Mg6CuMnO8 (P4/mmm)

The starting structure is Materials Project mp-1032892.

Method
VASP relaxed the atoms and the lattice in PBE+U, with PBE PAW potentials (O, Mg, Mn_pv, Cu), a 520 eV cutoff, Gaussian smearing of 0.05 eV, U = 3.9 eV on Mn d and 5×5×3 k-points along the computed cell's own vectors. r2SCAN was run once at that geometry, with no U, from the same starting spins. The spins are collinear and spin–orbit coupling is left out, so no moment has an orbital part. An atom's moment is the part within a sphere round it, so the atoms' moments needn't add up to the cell's. In a test, such moments on V to Ni lay typically 0.2 to 0.4 μB from measured ordered moments.

Computing times, on virtual CPUs of a shared server
Method | k-points | Work | Runs | Total CPU time
PBE+U (VASP) | 5×5×3 | 1 cell of 16 atoms, relaxed | 3 | 18 min
r2SCAN (VASP) | 5×5×3 | 1 cell of 16 atoms, fixed geometry | 1 | 14 min
A total includes any relaxation, mostly from another method's geometry, and further runs for band edges, spin states, other properties or references, whose cells and meshes can differ.

In a metal, r2SCAN tends to overstate moments. The PBE+U formation energy is against the pure elements, each relaxed by the same method but with no U on Mn. It includes the fitted corrections of Wang et al. (2021) that the Materials Project uses: −0.687 eV for each O and −1.668 eV for each Mn. In a test on known compounds, such values lay typically 0.05 eV per atom from measured enthalpies, and over 0.18 in one case of ten. It doesn't show whether the crystal is stable against other compounds.

Results
Net spin moment of the 16-atom cell: PBE+U gives 4.32 μB, r2SCAN gives 4.02 μB
Formation energy: PBE+U gives −2.651 eV/atom
Volume: PBE+U gives 9.81 Å³ per atom

In PBE+U the state given has parallel spins, and no gap or one of under 0.1 eV. Its spins started with sizes of 5 μB on Mn and 1 μB on Cu. The crystal was relaxed from a start with parallel spins. No other order was tried, so the true one is left open. The relaxation kept the symmetry of the atoms and their starting spins. Any distortions of under 0.02 Å were then averaged out.

Structure
The crystal is tetragonal, P4/mmm (No. 123), with a = 4.273 Å, c = 8.595 Å. These and the sites are of the conventional cell, and the computed one has 16 atoms.

Element | Site | Position | Spin moment in PBE+U (μB) | Spin moment in r2SCAN (μB)
O | 2g | 0, 0, 0.2456 | −0.02 | 0.00
O | 2h | 1/2, 1/2, 0.2500 | 0.00 | 0.00
O | 2f | 0, 1/2, 0 | 0.03 | 0.05
O | 2e | 0, 1/2, 1/2 | −0.02 | −0.06
Mg | 1c | 1/2, 1/2, 0 | 0.00 | 0.00
Mg | 1d | 1/2, 1/2, 1/2 | 0.00 | 0.00
Mg | 4i | 0, 1/2, 0.2556 | 0.00 | 0.00
Mn | 1a | 0, 0, 0 | 4.42 | 4.26
Cu | 1b | 0, 0, 1/2 | −0.24 | −0.40